Relaxed structures: Y2CoNiB2N2

One point defect at a time was put into Y2CoNiB2N2: Ni vacancy; Co-on-Ni antisite; Co interstitial. The perfect cell has 32 atoms. Its lattice was held, and the atoms relaxed.

Y2CoNiB2N2 (P-4m2), relaxed in PBEsol:
{"group": "P-4m2", "cell": {"a": 3.451, "c": 7.416}, "sites": [["B", "2g", 0, 0.5, 0.847], ["Co", "1a", 0, 0, 0], ["N", "2g", 0, 0.5, 0.6468], ["Ni", "1b", 0.5, 0.5, 0], ["Y", "2g", 0, 0.5, 0.3329]]}

A neutral Ni vacancy in Y2CoNiB2N2 (P-4m2), 32-atom cell, relaxed in PBEsol:
{"group": "I-4m2", "cell": {"a": 6.901, "c": 14.833}, "sites": [["B", "8i", 0, 0.251, 0.0769], ["B", "8i", 0, 0.2613, 0.5773], ["Co", "8g", 0.2443, 0.2443, 0.5], ["N", "8i", 0, 0.2459, 0.6756], ["N", "8i", 0, 0.2507, 0.1773], ["Ni", "2a", 0, 0, 0], ["Ni", "4f", 0, 0.5, 0.0007], ["Y", "8i", 0, 0.2479, 0.8335], ["Y", "8i", 0, 0.2508, 0.3337]]}

A neutral Ni vacancy in Y2CoNiB2N2 (P-4m2), 32-atom cell, relaxed in r2SCAN:
{"group": "I-4m2", "cell": {"a": 6.94, "c": 14.939}, "sites": [["B", "8i", 0, 0.2508, 0.0774], ["B", "8i", 0, 0.2629, 0.5773], ["Co", "8g", 0.245, 0.245, 0.5], ["N", "8i", 0, 0.2463, 0.675], ["N", "8i", 0, 0.2508, 0.1773], ["Ni", "2a", 0, 0, 0], ["Ni", "4f", 0, 0.5, 0.0009], ["Y", "8i", 0, 0.2474, 0.834], ["Y", "8i", 0, 0.2507, 0.3345]]}

A neutral Co-on-Ni antisite in Y2CoNiB2N2 (P-4m2), 32-atom cell, relaxed in PBEsol:
{"group": "I-4m2", "cell": {"a": 6.901, "c": 14.833}, "sites": [["B", "8i", 0, 0.2449, 0.5754], ["B", "8i", 0, 0.2493, 0.0761], ["Co", "2b", 0, 0, 0.5], ["Co", "8g", 0.249, 0.249, 0], ["N", "8i", 0, 0.2497, 0.1763], ["N", "8i", 0, 0.2508, 0.6764], ["Ni", "2a", 0, 0, 0], ["Ni", "4f", 0, 0.5, 0.0001], ["Y", "8i", 0, 0.2492, 0.3337], ["Y", "8i", 0, 0.2507, 0.8334]]}

A neutral Co-on-Ni antisite in Y2CoNiB2N2 (P-4m2), 32-atom cell, relaxed in r2SCAN:
{"group": "I-4m2", "cell": {"a": 6.94, "c": 14.939}, "sites": [["B", "8i", 0, 0.2447, 0.5753], ["B", "8i", 0, 0.2492, 0.0761], ["Co", "2b", 0, 0, 0.5], ["Co", "8g", 0.249, 0.249, 0], ["N", "8i", 0, 0.2496, 0.1759], ["N", "8i", 0, 0.2507, 0.676], ["Ni", "2a", 0, 0, 0], ["Ni", "4f", 0, 0.5, 0.0002], ["Y", "8i", 0, 0.2493, 0.3342], ["Y", "8i", 0, 0.2508, 0.834]]}

A neutral Co interstitial in Y2CoNiB2N2 (P-4m2), 32-atom cell, spin-polarized, relaxed in PBEsol:
33
Lattice="0 6.9012 0 -6.9012 0 0 3.4506 -3.4506 7.4163" pbc="T T T"
Co -3.447 0.108 0.034
Co -3.443 3.331 0.02
Ni -5.283 5.173 0.029
Ni -1.589 5.174 0.003
B -3.416 5.15 0.324
B -5.168 0.007 1.121
B -1.713 0.009 1.117
B -5.173 3.435 1.121
B -1.708 3.432 1.116
Y 0.025 1.703 2.22
Y -3.436 1.721 2.424
Y 0.012 5.167 2.421
N -5.143 -0.034 2.573
N -1.723 -0.016 2.575
N -1.712 3.449 2.577
N -5.16 3.459 2.578
Y -3.439 5.172 2.599
N 0.133 1.586 4.297
N 0.017 -1.737 4.699
N -3.428 1.716 4.712
N -3.438 -1.729 4.821
Y -1.692 0.007 4.856
Y 1.731 0.002 4.864
Y 1.731 3.429 4.852
Y -1.735 3.466 4.851
Co -0.086 1.844 5.928
B 0.007 -1.731 6.154
B -3.432 1.719 6.17
B -3.444 -1.726 6.288
Ni -1.709 -1.729 7.355
Ni 1.725 -1.731 7.355
Co -3.439 0.002 7.364
Co -3.438 3.441 7.364
